ZrCrN2 (R-3m)

This crystal was built from ZrTiN2 (R-3m; itself made from TiN by substitution) by replacing Ti by Cr.

We optimised the atoms and lattice with plane-wave PBEsol in Quantum ESPRESSO, keeping the symmetry. We then ran r2SCAN (VASP) on the result. For comparison we relaxed it with the machine-learned potential MACE-MPA-0 and LDA (VASP).

Computing times, on virtual CPUs of a shared Intel Xeon server
Method | k-points | One run
PBEsol (Quantum ESPRESSO) | 14×14×14 | 94 s on 4 CPUs
LDA (VASP) | 14×14×14 | not given
r2SCAN (VASP) | 14×14×14 | not given
MACE-MPA-0 | n/a | under 1 s on 1 CPU
One run is the wall time to compute the 4-atom cell from scratch, at fixed geometry with those k-points, plus any analysis of its bands, orbitals and charges, which differs between methods.

The Fermi velocity is from interpolated bands, which at times puts it 10 to 20% too low. The density of states is a broadened average over interpolated bands, and can be 20% or more from the value at the Fermi level itself. Bulk ZrCrN2 was computed with parallel spins. At its relaxed geometry under PBEsol, the lower of two antiparallel starts ends about 50 meV per magnetic atom higher, and no other order was tried.

The crystal is trigonal (R-3m). Its primitive cell in POSCAR format:
ZrCrN2
1.0
1.5682 2.7162 0
1.5682 -2.7162 0
0 1.8108 -4.7098
N Cr Zr
2 1 1
Direct
0.2418 0.7582 0.2746
0.7582 0.2418 0.7254
0.5 0.5 0.5
0 0 0

Property | PBEsol | MACE-MPA-0 | r2SCAN | LDA
Formation energy (eV/atom) | −1.249 | −1.003 | n/a | −1.412
Spin moment per atom (μB) | 0.50 | n/a | 0.51 | 0.50
Volume per atom (Å³) | 10.03 | 10.32 | n/a | 9.82
Bulk modulus (GPa) | n/a | 222 | n/a | n/a
Density of states at E_F (states/eV per atom) | 0.21 | n/a | 0.19 | 0.25
Mean Fermi velocity (10⁵ m/s) | 6.3 | n/a | 7.1 | 5.2

It has no band gap in PBEsol, and the states at the Fermi level are mainly Cr d and Zr d.

At 0 K, MACE-MPA-0 finds no imaginary vibration in a supercell of 32 atoms.